Relaxed structures: VCoGe

Biaxial strain was applied to VCoGe in the (100) plane. Positive strain is tensile. The atoms and the rest of the lattice relaxed, so that the only stress is the imposed one.

VCoGe (Pnma), -1% biaxial strain in the (100) plane, relaxed in r2SCAN (VASP):
{"group": "Pnma", "cell": {"a": 6.083, "b": 3.595, "c": 6.832}, "sites": [["Co", "4c", 0.1362, 0.25, 0.439], ["Ge", "4c", 0.242, 0.75, 0.6213], ["V", "4c", 0.0254, 0.25, 0.8148]]}

VCoGe (Pnma), -1% biaxial strain in the (100) plane, relaxed in PBEsol (VASP):
{"group": "Pnma", "cell": {"a": 6.027, "b": 3.605, "c": 6.807}, "sites": [["Co", "4c", 0.1364, 0.25, 0.4403], ["Ge", "4c", 0.2447, 0.75, 0.6207], ["V", "4c", 0.0261, 0.25, 0.812]]}

VCoGe (Pnma), +1% biaxial strain in the (100) plane, relaxed in r2SCAN (VASP):
{"group": "Pnma", "cell": {"a": 5.966, "b": 3.668, "c": 6.97}, "sites": [["Co", "4c", 0.1399, 0.25, 0.4394], ["Ge", "4c", 0.244, 0.75, 0.62], ["V", "4c", 0.0275, 0.25, 0.8112]]}

VCoGe (Pnma), +1% biaxial strain in the (100) plane, relaxed in PBEsol (VASP):
{"group": "Pnma", "cell": {"a": 5.903, "b": 3.678, "c": 6.945}, "sites": [["Co", "4c", 0.1406, 0.25, 0.4407], ["Ge", "4c", 0.2468, 0.75, 0.6195], ["V", "4c", 0.0282, 0.25, 0.8083]]}

VCoGe (Pnma), +2% biaxial strain in the (100) plane, relaxed in r2SCAN (VASP):
{"group": "Pnma", "cell": {"a": 5.91, "b": 3.704, "c": 7.039}, "sites": [["Co", "4c", 0.1414, 0.25, 0.4395], ["Ge", "4c", 0.2456, 0.75, 0.6191], ["V", "4c", 0.0287, 0.25, 0.8089]]}

VCoGe (Pnma), +2% biaxial strain in the (100) plane, relaxed in PBEsol (VASP):
{"group": "Pnma", "cell": {"a": 5.844, "b": 3.714, "c": 7.013}, "sites": [["Co", "4c", 0.1424, 0.25, 0.4408], ["Ge", "4c", 0.2483, 0.75, 0.6186], ["V", "4c", 0.0294, 0.25, 0.8061]]}

VCoGe (Pnma), +2% biaxial strain in the (100) plane, other dimensions held, relaxed in r2SCAN (VASP):
{"group": "Pnma", "cell": {"a": 6.024, "b": 3.704, "c": 7.04}, "sites": [["Co", "4c", 0.1391, 0.25, 0.439], ["Ge", "4c", 0.2441, 0.75, 0.6192], ["V", "4c", 0.0272, 0.25, 0.81]]}

VCoGe (Pnma), +2% biaxial strain in the (100) plane, other dimensions held, relaxed in PBEsol (VASP):
{"group": "Pnma", "cell": {"a": 5.964, "b": 3.714, "c": 7.013}, "sites": [["Co", "4c", 0.1398, 0.25, 0.4405], ["Ge", "4c", 0.2466, 0.75, 0.619], ["V", "4c", 0.028, 0.25, 0.8075]]}
